Al5C3P (P63mc)

This crystal was built from Al5C3N (P63mc) by replacing N by P.

Method
PBEsol: plane-wave DFT (VASP), gave the structure
PET-MAD-S 1.6: machine-learned potential, relaxed for itself

Computing times, on virtual CPUs of a shared server
Method | k-points | One run
PBEsol (VASP) | 11×11×2 | 2.6 min on 2 CPUs
PET-MAD-S 1.6 | n/a | under 1 s on 1 CPU
One run is the wall time to compute the 18-atom cell from scratch, at fixed geometry with those k-points, plus any analysis of its bands, orbitals and charges, which differs between methods.

The density of states is a broadened average over interpolated bands, and can be 20% or more from the value at the Fermi level itself. The formation energy's elemental references include diamond-cubic C and orthorhombic P.

Structure
data_Al5C3P
_symmetry_space_group_name_H-M 'P63mc'
_symmetry_Int_Tables_number 186
_cell_length_a 3.421
_cell_length_b 3.421
_cell_length_c 23.379
_cell_angle_alpha 90
_cell_angle_beta 90
_cell_angle_gamma 120
loop_
_atom_site_label
_atom_site_fract_x
_atom_site_fract_y
_atom_site_fract_z
C1 0 0 0.2591
C2 0.3333 0.6667 0.3643
C3 0 0 0.4896
P1 0.3333 0.6667 0.1272
Al1 0 0 0.1759
Al2 0.3333 0.6667 0.029
Al3 0.3333 0.6667 0.272
Al4 0.3333 0.6667 0.446
Al5 0 0 0.3499

Stability
At 0 K, PET-MAD-S 1.6 finds no imaginary vibration in a supercell of 72 atoms.

Properties
Method | Formation energy (eV/atom) | Volume per atom (Å³) | Bulk modulus (GPa) | Density of states within 0.4 eV of E_F (states/eV per atom)
PBEsol | −0.109 | 13.16 | n/a | 0.07
PET-MAD-S 1.6 | −0.247 | 13.23 | 130 | n/a

It has no band gap in PBEsol.